Relaxed structures: Ta4CN

In Ta4CN, every N atom was replaced by O or P. Each began in the structure of Ta4CN, and the atoms and the lattice relaxed within its symmetry.

Ta4CN (C2/m), relaxed in HISS:
{"group": "C2/m", "cell": {"a": 11.128, "b": 3.08, "c": 5.337, "beta": 118.62}, "sites": [["C", "2a", 0, 0, 0], ["N", "2d", 0, 0.5, 0.5], ["Ta", "4i", 0.1258, 0.5, 0.9588], ["Ta", "4i", 0.1272, 0, 0.4584]]}

Ta4CN (C2/m), relaxed in HSE06:
{"group": "C2/m", "cell": {"a": 11.138, "b": 3.095, "c": 5.36, "beta": 118.72}, "sites": [["C", "2a", 0, 0, 0], ["N", "2d", 0, 0.5, 0.5], ["Ta", "4i", 0.1258, 0.5, 0.9587], ["Ta", "4i", 0.1267, 0, 0.4585]]}

Ta4CO (C2/m), relaxed in PBEsol:
{"group": "C2/m", "cell": {"a": 11.149, "b": 3.078, "c": 5.341, "beta": 118.24}, "sites": [["C", "2a", 0, 0, 0], ["O", "2d", 0, 0.5, 0.5], ["Ta", "4i", 0.1266, 0.5, 0.9625], ["Ta", "4i", 0.1322, 0, 0.4536]]}

Ta4CO (C2/m), relaxed in HISS:
{"group": "C2/m", "cell": {"a": 11.184, "b": 3.064, "c": 5.309, "beta": 117.46}, "sites": [["C", "2a", 0, 0, 0], ["O", "2d", 0, 0.5, 0.5], ["Ta", "4i", 0.1263, 0.5, 0.9614], ["Ta", "4i", 0.133, 0, 0.4506]]}

Ta4CO (C2/m), relaxed in HSE06:
{"group": "C2/m", "cell": {"a": 11.193, "b": 3.08, "c": 5.34, "beta": 117.78}, "sites": [["C", "2a", 0, 0, 0], ["O", "2d", 0, 0.5, 0.5], ["Ta", "4i", 0.1261, 0.5, 0.9611], ["Ta", "4i", 0.1327, 0, 0.4511]]}

Ta4CP (C2/m), relaxed in PBEsol:
{"group": "C2/m", "cell": {"a": 11.402, "b": 3.225, "c": 5.699, "beta": 119.03}, "sites": [["C", "2a", 0, 0, 0], ["P", "2d", 0, 0.5, 0.5], ["Ta", "4i", 0.1274, 0.5, 0.2731], ["Ta", "4i", 0.1374, 0, 0.8222]]}

Ta4CP (C2/m), relaxed in HISS:
{"group": "C2/m", "cell": {"a": 11.422, "b": 3.231, "c": 5.684, "beta": 119.03}, "sites": [["C", "2a", 0, 0, 0], ["P", "2d", 0, 0.5, 0.5], ["Ta", "4i", 0.1268, 0.5, 0.2728], ["Ta", "4i", 0.1366, 0, 0.8195]]}

Ta4CP (C2/m), relaxed in HSE06:
{"group": "C2/m", "cell": {"a": 11.441, "b": 3.242, "c": 5.709, "beta": 119.06}, "sites": [["C", "2a", 0, 0, 0], ["P", "2d", 0, 0.5, 0.5], ["Ta", "4i", 0.1267, 0.5, 0.2723], ["Ta", "4i", 0.1369, 0, 0.8201]]}

Ta4CO (C2/m), held on the lattice of Ta4CN, relaxed in r2SCAN:
{"group": "C2/m", "cell": {"a": 11.16, "b": 3.099, "c": 5.367, "beta": 118.68}, "sites": [["C", "2a", 0, 0, 0], ["O", "2d", 0, 0.5, 0.5], ["Ta", "4i", 0.127, 0.5, 0.964], ["Ta", "4i", 0.1331, 0, 0.4538]]}

Ta4CO (C2/m), held on the lattice of Ta4CN, relaxed in PBEsol:
{"group": "C2/m", "cell": {"a": 11.095, "b": 3.09, "c": 5.35, "beta": 118.8}, "sites": [["C", "2a", 0, 0, 0], ["O", "2d", 0, 0.5, 0.5], ["Ta", "4i", 0.1266, 0.5, 0.9636], ["Ta", "4i", 0.1319, 0, 0.4548]]}

Ta4CO (C2/m), held on the lattice of Ta4CN, relaxed in HISS:
{"group": "C2/m", "cell": {"a": 11.129, "b": 3.081, "c": 5.338, "beta": 118.63}, "sites": [["C", "2a", 0, 0, 0], ["O", "2d", 0, 0.5, 0.5], ["Ta", "4i", 0.126, 0.5, 0.9634], ["Ta", "4i", 0.1326, 0, 0.4527]]}

Ta4CO (C2/m), held on the lattice of Ta4CN, relaxed in HSE06:
{"group": "C2/m", "cell": {"a": 11.142, "b": 3.095, "c": 5.361, "beta": 118.75}, "sites": [["C", "2a", 0, 0, 0], ["O", "2d", 0, 0.5, 0.5], ["Ta", "4i", 0.1259, 0.5, 0.9632], ["Ta", "4i", 0.1324, 0, 0.4534]]}
